Relaxed structures: MgAg2SiSe4

In MgAg2SiSe4, a fraction x of the Se atoms was replaced by S. Every composition used one cell of 16 atoms with 8 of these sites, and the atoms and the lattice relaxed.

MgAg2SiSe4 (Pmn21), relaxed in PBEsol (our DFT code):
{"group": "Pmn2_1", "cell": {"a": 7.995, "b": 7.199, "c": 6.793}, "sites": [["Ag", "4b", 0.2403, 0.8153, 0.9901], ["Mg", "2a", 0, 0.644, 0.5212], ["Se", "2a", 0, 0.3211, 0.675], ["Se", "2a", 0, 0.6168, 0.1383], ["Se", "4b", 0.233, 0.1628, 0.1137], ["Si", "2a", 0, 0.3236, 0.0117]]}

MgAg2SiSe4 (Pmn21), relaxed in AM05 (SIESTA):
{"group": "Pmn2_1", "cell": {"a": 8.055, "b": 7.35, "c": 6.876}, "sites": [["Ag", "4b", 0.2382, 0.8124, 0.9888], ["Mg", "2a", 0, 0.6434, 0.5248], ["Se", "2a", 0, 0.3231, 0.6761], ["Se", "2a", 0, 0.6114, 0.1414], ["Se", "4b", 0.2333, 0.1615, 0.111], ["Si", "2a", 0, 0.3226, 0.0118]]}

Mg2Ag4Si2Se5S3 (P1), relaxed in r2SCAN (our DFT code):
16
Lattice="7.7972 0.0016 0.0236 0.0014 7.2006 -0.0413 0.0199 -0.039 6.7526" pbc="T T T"
Ag 6.075 5.991 0.015
Si 7.767 2.375 0.12
Mg 3.961 2.559 0.145
Se 1.815 1.175 0.749
S 6.022 1.283 0.735
S 7.784 4.332 0.971
Se 3.897 4.893 1.175
Ag 5.779 1.291 3.224
Ag 2.007 1.119 3.362
Mg 0.062 4.643 3.41
Si 3.872 4.866 3.452
S 2.102 5.902 4.102
Se 5.739 6.012 4.147
Se 3.882 2.769 4.314
Se 7.798 2.385 4.602
Ag 1.745 5.787 6.601

MgAg2SiSe2S2 (Pc), relaxed in r2SCAN (our DFT code):
{"group": "Pc", "cell": {"a": 6.705, "b": 7.149, "c": 10.223, "beta": 130.61}, "sites": [["Ag", "2a", 0.2043, 0.19, 0.2227], ["Ag", "2a", 0.7803, 0.1673, 0.7761], ["Mg", "2a", 0.5154, 0.3542, 0.007], ["S", "2a", 0.1392, 0.3988, 0.9971], ["S", "2a", 0.8788, 0.1779, 0.269], ["Se", "2a", 0.3482, 0.1628, 0.7339], ["Se", "2a", 0.6759, 0.3266, 0.4988], ["Si", "2a", 0.0117, 0.3277, 0.4954]]}

MgAg2SiSe2S2 (Pc), relaxed in AM05 (SIESTA):
{"group": "Pc", "cell": {"a": 6.717, "b": 7.114, "c": 10.269, "beta": 130.35}, "sites": [["Ag", "2a", 0.1979, 0.1993, 0.2208], ["Ag", "2a", 0.7825, 0.1711, 0.7787], ["Mg", "2a", 0.5202, 0.3527, 0.0077], ["S", "2a", 0.1376, 0.3954, 0.9961], ["S", "2a", 0.8819, 0.1719, 0.2696], ["Se", "2a", 0.3489, 0.1572, 0.7335], ["Se", "2a", 0.6727, 0.3201, 0.4982], ["Si", "2a", 0.0122, 0.3259, 0.4953]]}

Mg2Ag4Si2SeS7 (Pm), relaxed in r2SCAN (our DFT code):
{"group": "Pm", "cell": {"a": 6.588, "b": 7.582, "c": 7.048, "beta": 90.05}, "sites": [["Ag", "2c", 0.4936, 0.2583, 0.8248], ["Ag", "2c", 0.9882, 0.2175, 0.1706], ["Mg", "1a", 0.5194, 0, 0.3593], ["Mg", "1b", 0.0093, 0.5, 0.6506], ["S", "1a", 0.1468, 0, 0.4011], ["S", "1a", 0.6894, 0, 0.6662], ["S", "1b", 0.637, 0.5, 0.6057], ["S", "2c", 0.1105, 0.2294, 0.8276], ["S", "2c", 0.6099, 0.268, 0.1732], ["Se", "1b", 0.1724, 0.5, 0.3243], ["Si", "1a", 0.0127, 0, 0.6752], ["Si", "1b", 0.5162, 0.5, 0.3251]]}

MgAg2SiS4 (Pmn21), relaxed in PBEsol (our DFT code):
{"group": "Pmn2_1", "cell": {"a": 7.567, "b": 6.87, "c": 6.474}, "sites": [["Ag", "4b", 0.2407, 0.8204, 0.992], ["Mg", "2a", 0, 0.6437, 0.5168], ["S", "2a", 0, 0.3263, 0.6813], ["S", "2a", 0, 0.6106, 0.1366], ["S", "4b", 0.2308, 0.169, 0.1121], ["Si", "2a", 0, 0.3238, 0.0108]]}

MgAg2SiS4 (Pmn21), relaxed in AM05 (SIESTA):
{"group": "Pmn2_1", "cell": {"a": 7.621, "b": 6.963, "c": 6.52}, "sites": [["Ag", "4b", 0.2393, 0.8184, 0.9919], ["Mg", "2a", 0, 0.642, 0.5192], ["S", "2a", 0, 0.3251, 0.681], ["S", "2a", 0, 0.608, 0.1372], ["S", "4b", 0.231, 0.1678, 0.111], ["Si", "2a", 0, 0.3229, 0.0108]]}
